Trigonal PdAuCu2 from first principles

This crystal was derived from PtAuAg2 (R3m) by replacing Pt by Ni, then replacing Ag by Cu, then replacing Ni by Pd.

Method
We optimised the atoms and lattice with plane-wave r2SCAN, keeping the symmetry. For comparison we relaxed it with the hybrid HSE06, PBEsol and the machine-learned potential PET-OMat-S.

Computing times, on virtual CPUs of a shared AMD EPYC server
Method | k-points | One run
r2SCAN | 15×15×15 | 2.3 min on 1 CPU
PBEsol | 15×15×15 | 78 s on 1 CPU
r2SCAN+rVV10 | 15×15×15 | 68 s on 1 CPU
HISS | 12×12×12 | 52 s on 12 CPUs
HSE06 | 12×12×12 | 44 s on 12 CPUs
PET-OMat-S | n/a | under 1 s on 1 CPU
PBEsol+DMFT (w2dynamics) | 14×14×14 | not given
One run is the wall time to compute the 4-atom cell from scratch, at fixed geometry with those k-points, plus any analysis of its bands, orbitals and charges, which differs between methods. DMFT's k-points and times are for primitive cells, which can have fewer atoms, and one run covers its bands and all the iterations of its loop.

The Fermi velocity is from interpolated bands, which at times puts it 10 to 20% too low. HSE06 tends to make a metal's bands too wide and its moments too large, so a GGA is often nearer to measurement. The density of states is a broadened average over interpolated bands, and can be 20% or more from the value at the Fermi level itself.

Properties
Property | r2SCAN | HSE06 | PBEsol | PET-OMat-S
Formation energy (eV/atom) | −0.013 | −0.049 | −0.008 | −0.025
Volume per atom (Å³) | 14.10 | 14.38 | 13.80 | 14.46
Bulk modulus (GPa) | n/a | n/a | 177 | 145
Density of states at E_F (states/eV per atom) | 0.37 | 0.28 | 0.39 | n/a
Shear modulus (GPa) | n/a | n/a | 51 | 40
Debye temperature from elasticity (K) | n/a | n/a | 279 | 249
Highest phonon at Γ (cm⁻¹) | 247 | 230 | 254 | 240
Mean Fermi velocity (10⁵ m/s) | 8.0 | 10.4 | 7.6 | n/a

It has no band gap in r2SCAN. It has none in HISS or HSE06 either. Dynamical mean-field theory (PBEsol+DMFT in w2dynamics; U = 5.1 eV and J = 0.7 eV on Pd d) describes the paramagnet at 600 K. Such results depend on U and J. The paramagnet is a Fermi liquid. It has a mass enhancement of 1.0 and no large unscreened d moment.

Stability
At 0 K, r2SCAN finds no imaginary vibration at the zone centre.

Structure
The crystal is trigonal (R3m). Its primitive cell in JSON:
{"lattice_angstrom": [[1.3795, 2.3893, 0.0], [-1.3795, 2.3893, 0.0], [0.0, -1.5929, 8.5549]], "species": ["Cu", "Cu", "Pd", "Au"], "fractional": [[0.7528, 0.7528, 0.2583], [0.4935, 0.4935, 0.4806], [0.0057, 0.0057, 0.0172], [0.2453, 0.2453, 0.7358]]}